Relaxed structures: La3Ni2O6

In La3Ni2O6, every O atom was replaced by C, N or S. Each began in the structure of La3Ni2O6, and the atoms and the lattice relaxed within its symmetry.

La3Ni2O6 (I4/mmm), relaxed in r2SCAN (our DFT code):
{"group": "I4/mmm", "cell": {"a": 3.931, "c": 19.548}, "sites": [["La", "2a", 0, 0, 0], ["La", "4e", 0, 0, 0.1837], ["Ni", "4e", 0, 0, 0.4178], ["O", "4d", 0, 0.5, 0.25], ["O", "8g", 0, 0.5, 0.0836]]}

La3Ni2O6 (I4/mmm), relaxed in vdW-DF3-opt2 (Quantum ESPRESSO):
{"group": "I4/mmm", "cell": {"a": 3.934, "c": 19.443}, "sites": [["La", "2a", 0, 0, 0], ["La", "4e", 0, 0, 0.1835], ["Ni", "4e", 0, 0, 0.4194], ["O", "4d", 0, 0.5, 0.25], ["O", "8g", 0, 0.5, 0.0839]]}

La3Ni2O6 (I4/mmm), relaxed in HSE06 (our DFT code):
{"group": "I4/mmm", "cell": {"a": 3.936, "c": 19.411}, "sites": [["La", "2a", 0, 0, 0], ["La", "4e", 0, 0, 0.1839], ["Ni", "4e", 0, 0, 0.4169], ["O", "4d", 0, 0.5, 0.25], ["O", "8g", 0, 0.5, 0.0831]]}

La3Ni2O6 (I4/mmm), relaxed in HSEsol (our DFT code):
{"group": "I4/mmm", "cell": {"a": 3.896, "c": 19.262}, "sites": [["La", "2a", 0, 0, 0], ["La", "4e", 0, 0, 0.1835], ["Ni", "4e", 0, 0, 0.4169], ["O", "4d", 0, 0.5, 0.25], ["O", "8g", 0, 0.5, 0.0833]]}

La3Ni2C6 (I4/mmm), unstable to distortion according to a learned potential, relaxed in PBEsol (our DFT code):
{"group": "I4/mmm", "cell": {"a": 3.707, "c": 23.232}, "sites": [["C", "4d", 0, 0.5, 0.25], ["C", "8g", 0, 0.5, 0.086], ["La", "2a", 0, 0, 0], ["La", "4e", 0, 0, 0.1764], ["Ni", "4e", 0, 0, 0.4157]]}

La3Ni2C6 (I4/mmm), unstable to distortion according to a learned potential, relaxed in HSE06 (our DFT code):
{"group": "I4/mmm", "cell": {"a": 3.71, "c": 23.95}, "sites": [["C", "4d", 0, 0.5, 0.25], ["C", "8g", 0, 0.5, 0.0825], ["La", "2a", 0, 0, 0], ["La", "4e", 0, 0, 0.1774], ["Ni", "4e", 0, 0, 0.4128]]}

La3Ni2C6 (I4/mmm), unstable to distortion according to a learned potential, relaxed in HSEsol (our DFT code):
{"group": "I4/mmm", "cell": {"a": 3.674, "c": 23.81}, "sites": [["C", "4d", 0, 0.5, 0.25], ["C", "8g", 0, 0.5, 0.083], ["La", "2a", 0, 0, 0], ["La", "4e", 0, 0, 0.1769], ["Ni", "4e", 0, 0, 0.4133]]}

La3Ni2N6 (I4/mmm), not the ground state, unstable to distortion according to a learned potential, relaxed in r2SCAN (our DFT code) (doubtful):
{"group": "I4/mmm", "cell": {"a": 3.821, "c": 21.187}, "sites": [["La", "2a", 0, 0, 0], ["La", "4e", 0, 0, 0.1777], ["N", "4d", 0, 0.5, 0.25], ["N", "8g", 0, 0.5, 0.0833], ["Ni", "4e", 0, 0, 0.4151]]}

La3Ni2N6 (I4/mmm), not the ground state, unstable to distortion according to a learned potential, relaxed in PBEsol (our DFT code) (doubtful):
{"group": "I4/mmm", "cell": {"a": 3.787, "c": 20.883}, "sites": [["La", "2a", 0, 0, 0], ["La", "4e", 0, 0, 0.1779], ["N", "4d", 0, 0.5, 0.25], ["N", "8g", 0, 0.5, 0.0834], ["Ni", "4e", 0, 0, 0.4154]]}

La3Ni2N6 (I4/mmm), not the ground state, unstable to distortion according to a learned potential, relaxed in HSE06 (our DFT code) (doubtful):
{"group": "I4/mmm", "cell": {"a": 3.798, "c": 21.326}, "sites": [["La", "2a", 0, 0, 0], ["La", "4e", 0, 0, 0.1747], ["N", "4d", 0, 0.5, 0.25], ["N", "8g", 0, 0.5, 0.0839], ["Ni", "4e", 0, 0, 0.4146]]}

La3Ni2N6 (I4/mmm), not the ground state, unstable to distortion according to a learned potential, relaxed in HSEsol (our DFT code) (doubtful):
{"group": "I4/mmm", "cell": {"a": 3.762, "c": 21.171}, "sites": [["La", "2a", 0, 0, 0], ["La", "4e", 0, 0, 0.1744], ["N", "4d", 0, 0.5, 0.25], ["N", "8g", 0, 0.5, 0.0839], ["Ni", "4e", 0, 0, 0.4148]]}

La3Ni2S6 (I4/mmm), relaxed in PBEsol (our DFT code):
{"group": "I4/mmm", "cell": {"a": 4.559, "c": 22.15}, "sites": [["La", "2a", 0, 0, 0], ["La", "4e", 0, 0, 0.1798], ["Ni", "4e", 0, 0, 0.4365], ["S", "4d", 0, 0.5, 0.25], ["S", "8g", 0, 0.5, 0.0832]]}

La3Ni2S6 (I4/mmm), relaxed in vdW-DF3-opt2 (Quantum ESPRESSO):
{"group": "I4/mmm", "cell": {"a": 4.614, "c": 22.216}, "sites": [["La", "2a", 0, 0, 0], ["La", "4e", 0, 0, 0.1801], ["Ni", "4e", 0, 0, 0.4363], ["S", "4d", 0, 0.5, 0.25], ["S", "8g", 0, 0.5, 0.0833]]}

La3Ni2S6 (I4/mmm), relaxed in HSE06 (our DFT code):
{"group": "I4/mmm", "cell": {"a": 4.647, "c": 22.412}, "sites": [["La", "2a", 0, 0, 0], ["La", "4e", 0, 0, 0.1811], ["Ni", "4e", 0, 0, 0.4231], ["S", "4d", 0, 0.5, 0.25], ["S", "8g", 0, 0.5, 0.0834]]}

La3Ni2S6 (I4/mmm), relaxed in HSEsol (our DFT code):
{"group": "I4/mmm", "cell": {"a": 4.592, "c": 22.208}, "sites": [["La", "2a", 0, 0, 0], ["La", "4e", 0, 0, 0.1806], ["Ni", "4e", 0, 0, 0.4248], ["S", "4d", 0, 0.5, 0.25], ["S", "8g", 0, 0.5, 0.0835]]}

La3Ni2N6 (I4/mmm), held on the lattice of La3Ni2O6, relaxed in r2SCAN (our DFT code):
{"group": "I4/mmm", "cell": {"a": 3.931, "c": 19.547}, "sites": [["La", "2a", 0, 0, 0], ["La", "4e", 0, 0, 0.1788], ["N", "4d", 0, 0.5, 0.25], ["N", "8g", 0, 0.5, 0.0832], ["Ni", "4e", 0, 0, 0.4155]]}

La3Ni2N6 (I4/mmm), held on the lattice of La3Ni2O6, relaxed in PBEsol (our DFT code):
{"group": "I4/mmm", "cell": {"a": 3.896, "c": 19.373}, "sites": [["La", "2a", 0, 0, 0], ["La", "4e", 0, 0, 0.1789], ["N", "4d", 0, 0.5, 0.25], ["N", "8g", 0, 0.5, 0.0833], ["Ni", "4e", 0, 0, 0.4161]]}

La3Ni2N6 (I4/mmm), held on the lattice of La3Ni2O6, relaxed in HSE06 (our DFT code):
{"group": "I4/mmm", "cell": {"a": 3.936, "c": 19.411}, "sites": [["La", "2a", 0, 0, 0], ["La", "4e", 0, 0, 0.1773], ["N", "4d", 0, 0.5, 0.25], ["N", "8g", 0, 0.5, 0.0831], ["Ni", "4e", 0, 0, 0.415]]}

La3Ni2N6 (I4/mmm), held on the lattice of La3Ni2O6, relaxed in HSEsol (our DFT code):
{"group": "I4/mmm", "cell": {"a": 3.896, "c": 19.262}, "sites": [["La", "2a", 0, 0, 0], ["La", "4e", 0, 0, 0.1767], ["N", "4d", 0, 0.5, 0.25], ["N", "8g", 0, 0.5, 0.083], ["Ni", "4e", 0, 0, 0.4151]]}
